Crystal record: Mg2SnZnO4 (R3m)

The starting structure is that of Mg3ZnO4 (R-3m), with 1/3 of the Mg replaced by Sn in one ordered arrangement.

How was it computed?
The geometry is from PBE (VASP, 520 eV cutoff) under symmetry constraints. Values from the machine-learned potential MACE-MPA-0 follow a separate relaxation.

Computing times, on virtual CPUs of a shared server
Method | k-points | One run
PBE (VASP) | 10×10×10 | 3.1 min on 2 CPUs
SCAN (VASP) | 10×10×10 | 23 min on 2 CPUs
MACE-MPA-0 | n/a | under 1 s on 1 CPU
One run is the wall time to compute the 8-atom cell from scratch, at fixed geometry with those k-points, plus any analysis of its bands, orbitals and charges, which differs between methods.

A machine-learned potential finds that this structure, once disturbed, distorts and gains at least 118 meV per atom. In PBE, the valence edge lies off the points of symmetry and was only roughly located, which at times puts the hole mass 10% or more off.

Where are the atoms?
{"space_group": "R3m (No. 160, hexagonal axes)", "abc_angstrom": [3.125, 3.125, 32.124], "angles": [90, 90, 120], "sites": [["O", "3a", 0, 0, 0.1211], ["O", "3a", 0, 0, 0.3802], ["O", "3a", 0, 0, 0.6375], ["O", "3a", 0, 0, 0.8611], ["Mg", "3a", 0, 0, 0.4923], ["Mg", "3a", 0, 0, 0.7502], ["Zn", "3a", 0, 0, 0.0079], ["Sn", "3a", 0, 0, 0.2497]]}

What is known of its stability?
At 0 K, MACE-MPA-0 finds it unstable, with imaginary vibration at the zone centre (down to 80i cm⁻¹).

What does the calculation predict?
Property | PBE | MACE-MPA-0
Band gap (eV) | 0.62 | n/a
Formation energy (eV/atom) | −1.811 | −1.942
Volume per atom (Å³) | 11.32 | 11.33
Harmonic-mean electron mass (m_e) | 0.693 | n/a
Harmonic-mean hole mass (m_e) | 1.52 | n/a

In PBE the gap is indirect; the valence edge is mainly O p and Sn s; the conduction edge is mainly O p and Sn p. Local-orbital PBE in the program CP2K has no result, as it failed a test of convergence.